Relaxed structures: PbFCl

One point defect at a time was put into PbFCl: F vacancy; Pb vacancy; Pb interstitial. The perfect cell has 24 atoms. Its lattice was held, and the atoms relaxed.

A neutral Pb interstitial in PbFCl (P4/nmm), 24-atom cell, relaxed in PBE (VASP):
25
Lattice="0 8.2868 0 -8.2868 0 0 4.1434 4.1434 7.3686" pbc="T T T"
F -4.226 8.298 0.161
F -0.083 8.278 0.653
Pb -6.429 4.147 1.397
Pb -2.023 4.147 1.397
Pb -6.267 8.303 1.642
Pb -2.185 8.303 1.642
Cl -0.083 2.233 2.549
Cl -4.226 2.285 2.524
Cl -4.226 6.004 2.509
Cl -0.083 6.055 2.567
Pb -4.226 8.248 4.544
Cl -1.938 4.139 4.605
Cl 1.773 4.139 4.605
Cl -1.574 8.303 4.689
Cl 1.408 8.303 4.689
Pb -4.226 5.586 5.9
Pb -4.226 10.924 5.908
Pb -0.083 6.136 5.97
Pb -0.083 10.453 5.99
F -2.218 6.046 7.345
F 2.052 6.046 7.345
F -0.083 8.285 7.347
F 4.061 8.303 7.252
F -2.218 10.531 7.352
F 2.052 10.531 7.352
